Relaxed structures: HfGe2SiO8

One point defect at a time was put into HfGe2SiO8: Ge vacancy; Hf-on-Ge antisite. The perfect cell has 24 atoms. Its lattice was held, and the atoms relaxed.

A neutral Ge vacancy in HfGe2SiO8 (C2/m), 24-atom cell, spin-polarized, relaxed in HSE06:
23
Lattice="0 5.8845 0 4.3174 -2.9422 -4.4081 -4.4533 -2.9422 -4.5439" pbc="T T T"
Hf -0.475 0.049 -8.577
O -0.967 -4.086 -8.012
O -1.023 -1.785 -7.991
O 1.243 0.024 -7.414
Ge -2.361 -1.582 -6.673
O -1.411 -0.128 -6.248
O 2.977 0.043 -5.717
O -1.404 -2.876 -5.612
O 0.818 -1.583 -5.355
O 0.751 1.668 -5.41
O -3.687 1.285 -5.305
Hf -0.369 0.041 -4.631
Si 0.016 -2.897 -4.498
Si 4.242 -0.043 -4.432
O -0.812 -1.669 -3.598
O -0.835 1.717 -3.586
O 1.474 2.714 -3.517
O -2.834 0.044 -3.366
O 1.158 0.04 -2.98
Ge -2.17 -1.455 -2.286
Ge -2.17 1.497 -2.259
O -1.277 -0.012 -1.516
O 0.794 1.553 -0.842

A neutral Ge vacancy in HfGe2SiO8 (C2/m), 24-atom cell, spin-polarized, relaxed in PBEsol:
23
Lattice="0 5.9157 0 4.3303 -2.9578 -4.4192 -4.4596 -2.9578 -4.5485" pbc="T T T"
O -0.97 -4.084 -8.034
O -0.927 -1.82 -7.928
O 1.23 0.028 -7.457
Ge -2.36 -1.67 -6.648
O -1.428 -0.136 -6.255
O 2.974 0.05 -5.707
O -1.38 -2.881 -5.595
O 0.723 1.653 -5.465
O 0.81 -1.576 -5.378
Hf -0.37 0.033 -4.588
Si 0.031 -2.917 -4.517
Hf 3.902 2.979 -4.036
O -0.757 -1.677 -3.553
O -0.823 1.734 -3.581
O 1.528 2.69 -3.568
O -2.817 0.028 -3.421
O 1.179 0.077 -3.084
Ge -2.173 -1.477 -2.291
Ge -2.194 1.522 -2.27
O -1.312 0.007 -1.521
O 0.763 1.554 -0.823
O 0.701 4.336 -0.752
Si 0.005 2.94 -0.024

A neutral Ge vacancy in HfGe2SiO8 (C2/m), 24-atom cell, spin-polarized, relaxed in r2SCAN:
23
Lattice="0 5.8985 0 4.3189 -2.9493 -4.4107 -4.4521 -2.9493 -4.5439" pbc="T T T"
O -0.968 -4.084 -8.003
O -0.985 -1.788 -7.965
O 1.237 0.023 -7.431
Ge -2.356 -1.61 -6.666
O -1.425 -0.125 -6.234
O 2.973 0.049 -5.705
O -1.4 -2.879 -5.599
O 0.819 -1.582 -5.363
O 0.739 1.667 -5.433
Hf -0.368 0.038 -4.615
Si 0.024 -2.907 -4.504
Si 4.278 -0.032 -4.419
Hf 3.947 2.996 -4.041
O -0.803 -1.679 -3.591
O -0.82 1.719 -3.573
O 1.497 2.712 -3.536
O -2.835 0.041 -3.39
O 1.167 0.043 -3.004
Ge -2.171 -1.469 -2.288
Ge -2.175 1.509 -2.264
O -1.286 -0.011 -1.527
O 0.782 1.553 -0.838
O 0.745 4.256 -0.777

A neutral Hf-on-Ge antisite in HfGe2SiO8 (C2/m), 24-atom cell, relaxed in HSE06:
24
Lattice="0 5.8845 0 4.3174 -2.9422 -4.4081 -4.4533 -2.9422 -4.5439" pbc="T T T"
O -0.7 -4.201 -8.135
O -0.849 -1.657 -8.066
O 1.195 -0.001 -7.299
Hf -2.187 -4.378 -6.855
Ge 2.031 -1.493 -6.526
Ge 2.025 1.486 -6.507
O -1.391 -0.143 -6.043
O 2.975 -2.945 -5.745
O -1.849 -2.799 -5.592
O 2.768 0.006 -5.558
O 0.512 1.659 -5.402
O 0.643 -1.658 -5.291
Hf -4.057 -2.899 -4.661
Hf -0.462 -0.03 -4.295
Si 0.009 2.929 -4.322
O -0.934 1.738 -3.494
O -0.817 -1.75 -3.373
O -2.697 -0.02 -3.282
O 1.405 2.858 -3.343
O 1.222 0.112 -3.133
Ge 2.155 1.48 -2.35
O 0.729 1.763 -1.09
O 0.762 4.148 -0.938
Si -0.143 2.971 -0.178

A neutral Hf-on-Ge antisite in HfGe2SiO8 (C2/m), 24-atom cell, relaxed in PBEsol:
24
Lattice="0 5.9157 0 4.3303 -2.9578 -4.4192 -4.4596 -2.9578 -4.5485" pbc="T T T"
O -0.708 -4.244 -8.124
O -0.822 -1.654 -8.066
O 1.206 0.007 -7.308
Ge 2.049 -1.487 -6.527
Ge 2.044 1.492 -6.506
O -1.387 -0.094 -6.077
O 3.002 -2.953 -5.759
O -1.746 -2.865 -5.611
O 2.818 0.002 -5.551
O 0.533 1.645 -5.408
O 0.656 -1.636 -5.286
Hf -4.057 -2.925 -4.654
Si -0.076 2.944 -4.41
Hf -0.491 -0.001 -4.32
O -0.96 1.75 -3.505
O -0.814 -1.734 -3.387
O 1.36 2.829 -3.366
O -2.732 -0.014 -3.3
O 1.194 0.151 -3.107
Hf 2.141 -1.481 -2.44
Ge 2.2 1.48 -2.334
O 0.79 1.756 -1.035
O 0.782 4.173 -0.925
Si -0.088 2.976 -0.12

A neutral Hf-on-Ge antisite in HfGe2SiO8 (C2/m), 24-atom cell, relaxed in r2SCAN:
24
Lattice="0 5.8985 0 4.3189 -2.9493 -4.4107 -4.4521 -2.9493 -4.5439" pbc="T T T"
O -0.693 -4.213 -8.139
O -0.842 -1.659 -8.066
O 1.189 -0.001 -7.307
Hf -2.161 -4.39 -6.843
Ge 2.027 -1.494 -6.528
Ge 2.02 1.487 -6.512
O -1.39 -0.15 -6.034
O 2.976 -2.953 -5.749
O -1.848 -2.801 -5.582
O 2.764 0.008 -5.553
O 0.501 1.663 -5.41
O 0.638 -1.66 -5.295
Hf -4.05 -2.906 -4.674
Hf -0.463 -0.032 -4.283
Si 0.012 2.939 -4.321
O -0.93 1.742 -3.488
O -0.816 -1.755 -3.368
O -2.703 -0.02 -3.294
O 1.413 2.872 -3.349
O 1.23 0.101 -3.133
Ge 2.158 1.484 -2.357
O 0.723 1.767 -1.103
O 0.763 4.158 -0.944
Si -0.139 2.979 -0.178
